Relaxed structures: Ti5Rh4Pd

Films of Ti5Rh4Pd were cut with (110) or (101) faces. Each has the bulk's composition, and bare surfaces. Indices refer to the conventional cell of the ordered crystal (P4/mmm). On the tetragonal axes of the simpler crystal in which Rh and Pd aren't told apart, (110) is of the type {110} and (101) is of the type {501}. The in-plane lattice was held at the bulk's, and all atoms relaxed.

Ti5Rh4Pd (P4/mmm), relaxed in PBEsol:
{"group": "P4/mmm", "cell": {"a": 2.909, "c": 17.238}, "sites": [["Pd", "1d", 0.5, 0.5, 0.5], ["Rh", "2h", 0.5, 0.5, 0.1018], ["Rh", "2h", 0.5, 0.5, 0.2937], ["Ti", "1a", 0, 0, 0], ["Ti", "2g", 0, 0, 0.1974], ["Ti", "2g", 0, 0, 0.3935]]}

Ti5Rh4Pd (P4/mmm), relaxed in r2SCAN+D3(BJ):
{"group": "P4/mmm", "cell": {"a": 2.924, "c": 17.125}, "sites": [["Pd", "1d", 0.5, 0.5, 0.5], ["Rh", "2h", 0.5, 0.5, 0.1029], ["Rh", "2h", 0.5, 0.5, 0.2935], ["Ti", "1a", 0, 0, 0], ["Ti", "2g", 0, 0, 0.1975], ["Ti", "2g", 0, 0, 0.3937]]}

The (110) surface of Ti5Rh4Pd (P4/mmm), 8.2 Å film, relaxed in r2SCAN:
40
Lattice="17.2103 0 0 0 4.161 0 0 0 19.1732" pbc="T T F"
Ti 0 2.081 6.123
Ti 3.243 2.081 6.183
Ti 13.968 2.081 6.183
Rh 1.585 0 6.482
Rh 15.625 0 6.482
Rh 4.83 0 6.615
Rh 12.38 0 6.615
Ti 6.41 2.081 6.747
Ti 10.8 2.081 6.747
Pd 8.605 0 6.838
Ti 0 0 8.44
Ti 3.175 0 8.445
Ti 14.035 0 8.445
Rh 1.536 2.081 8.503
Rh 15.675 2.081 8.503
Rh 4.634 2.081 8.553
Pd 8.605 2.081 8.585
Rh 12.576 2.081 8.553
Ti 6.645 0 8.657
Ti 10.565 0 8.657
Ti 6.645 2.081 10.516
Ti 10.565 2.081 10.516
Rh 4.634 0 10.62
Pd 8.605 0 10.588
Rh 12.576 0 10.62
Rh 1.536 0 10.67
Rh 15.675 0 10.67
Ti 0 2.081 10.734
Ti 3.175 2.081 10.728
Ti 14.035 2.081 10.728
Pd 8.605 2.081 12.335
Ti 6.41 0 12.426
Ti 10.8 0 12.426
Rh 4.83 2.081 12.559
Rh 12.38 2.081 12.559
Rh 1.585 2.081 12.692
Rh 15.625 2.081 12.692
Ti 3.243 0 12.99
Ti 13.968 0 12.99
Ti 0 0 13.05

The (110) surface of Ti5Rh4Pd (P4/mmm), 8.2 Å film, relaxed in PBEsol:
40
Lattice="17.2377 0 0 0 4.1138 0 0 0 19.1732" pbc="T T F"
Ti 0 2.057 6.155
Ti 3.246 2.057 6.222
Ti 13.992 2.057 6.222
Rh 1.592 0 6.503
Rh 15.646 0 6.503
Rh 4.832 0 6.637
Rh 12.406 0 6.637
Ti 6.433 2.057 6.776
Ti 10.805 2.057 6.776
Pd 8.619 0 6.857
Ti 0 0 8.452
Ti 3.181 0 8.462
Ti 14.057 0 8.462
Rh 1.545 2.057 8.506
Rh 15.692 2.057 8.506
Rh 4.667 2.057 8.571
Pd 8.619 2.057 8.598
Rh 12.571 2.057 8.571
Ti 6.665 0 8.661
Ti 10.572 0 8.661
Ti 6.665 2.057 10.512
Ti 10.572 2.057 10.512
Rh 4.667 0 10.602
Pd 8.619 0 10.576
Rh 12.571 0 10.602
Rh 1.545 0 10.667
Rh 15.692 0 10.667
Ti 0 2.057 10.721
Ti 3.181 2.057 10.711
Ti 14.057 2.057 10.711
Pd 8.619 2.057 12.317
Ti 6.433 0 12.397
Ti 10.805 0 12.397
Rh 4.832 2.057 12.536
Rh 12.406 2.057 12.536
Rh 1.592 2.057 12.67
Rh 15.646 2.057 12.67
Ti 0 0 13.019
Ti 3.246 0 12.951
Ti 13.992 0 12.951

The (101) surface of Ti5Rh4Pd (P4/mmm), 11.5 Å film, relaxed in r2SCAN:
40
Lattice="17.46 0 0 0 2.9423 0 0 0 23.8956" pbc="T T F"
Ti 10.219 0 6.817
Rh 1.418 1.471 6.76
Ti 13.784 0 6.938
Rh 4.879 1.471 7.199
Pd 8.153 1.471 7.623
Ti 17.126 0 7.937
Rh 11.979 1.471 7.998
Ti 2.994 0 8.051
Rh 14.961 1.471 8.62
Ti 6.183 0 8.685
Ti 9.723 0 9.28
Rh 1.239 1.471 9.502
Ti 13.166 0 9.85
Rh 4.383 1.471 10.011
Pd 7.437 1.471 10.509
Ti 16.489 0 10.64
Rh 11.326 1.471 10.965
Ti 2.522 0 11.117
Rh 14.349 1.471 11.587
Ti 9.313 0 11.917
Ti 5.725 0 11.978
Rh 0.688 1.471 12.309
Ti 12.515 0 12.779
Rh 3.712 1.471 12.931
Ti 16.009 0 13.255
Pd 7.601 1.471 13.386
Rh 10.654 1.471 13.884
Ti 1.872 0 14.046
Rh 13.798 1.471 14.394
Ti 5.315 0 14.615
Ti 8.855 0 15.211
Rh 0.077 1.471 15.275
Ti 12.044 0 15.845
Rh 3.059 1.471 15.898
Ti 15.372 0 15.959
Pd 6.884 1.471 16.273
Rh 10.159 1.471 16.697
Ti 1.254 0 16.958
Ti 4.818 0 17.079
Rh 13.619 1.471 17.135

The (101) surface of Ti5Rh4Pd (P4/mmm), 11.5 Å film, relaxed in PBEsol:
40
Lattice="17.4814 0 0 0 2.9089 0 0 0 23.8956" pbc="T T F"
Rh 1.432 1.454 6.769
Ti 10.265 0 6.854
Ti 13.793 0 7.036
Rh 4.889 1.454 7.229
Pd 8.19 1.454 7.66
Ti 17.128 0 7.886
Ti 3.003 0 8.068
Rh 11.959 1.454 8.111
Ti 6.216 0 8.703
Rh 15.021 1.454 8.727
Ti 9.75 0 9.324
Rh 1.193 1.454 9.472
Ti 13.2 0 9.909
Rh 4.407 1.454 10.008
Pd 7.482 1.454 10.524
Ti 16.505 0 10.616
Rh 11.35 1.454 11.015
Ti 2.519 0 11.076
Rh 14.387 1.454 11.648
Ti 5.721 0 11.95
Ti 9.335 0 11.946
Rh 0.669 1.454 12.248
Ti 12.537 0 12.819
Rh 3.706 1.454 12.881
Ti 16.032 0 13.28
Pd 7.574 1.454 13.372
Rh 10.649 1.454 13.888
Ti 1.856 0 13.987
Rh 13.863 1.454 14.424
Ti 5.306 0 14.572
Ti 8.84 0 15.193
Rh 0.035 1.454 15.169
Ti 12.053 0 15.828
Rh 3.097 1.454 15.784
Ti 15.41 0 16.01
Pd 6.866 1.454 16.235
Rh 10.167 1.454 16.666
Ti 1.263 0 16.859
Ti 4.791 0 17.042
Rh 13.624 1.454 17.126

The (101) surface of Ti5Rh4Pd (P4/mmm), 11.5 Å film, relaxed in r2SCAN+D3(BJ):
40
Lattice="17.3765 0 0 0 2.9241 0 0 0 23.8956" pbc="T T F"
Ti 10.181 0 6.822
Rh 1.42 1.462 6.757
Ti 13.723 0 6.957
Rh 4.866 1.462 7.199
Pd 8.107 1.462 7.612
Ti 17.041 0 7.931
Rh 11.908 1.462 8.035
Ti 2.987 0 8.061
Ti 6.165 0 8.697
Rh 14.905 1.462 8.658
Ti 9.671 0 9.287
Rh 1.23 1.462 9.498
Ti 13.108 0 9.864
Rh 4.374 1.462 10.016
Pd 7.41 1.462 10.514
Ti 16.413 0 10.637
Rh 11.269 1.462 10.975
Ti 2.512 0 11.114
Rh 14.283 1.462 11.604
Ti 9.267 0 11.92
Ti 5.699 0 11.975
Rh 0.682 1.462 12.291
Ti 12.454 0 12.781
Rh 3.697 1.462 12.921
Ti 15.93 0 13.258
Pd 7.555 1.462 13.381
Rh 10.591 1.462 13.88
Ti 1.858 0 14.032
Rh 13.735 1.462 14.398
Ti 5.295 0 14.608
Ti 8.801 0 15.199
Rh 0.061 1.462 15.237
Ti 11.979 0 15.835
Rh 3.058 1.462 15.86
Ti 15.301 0 15.965
Pd 6.859 1.462 16.284
Rh 10.1 1.462 16.697
Ti 1.243 0 16.938
Ti 4.785 0 17.074
Rh 13.546 1.462 17.138
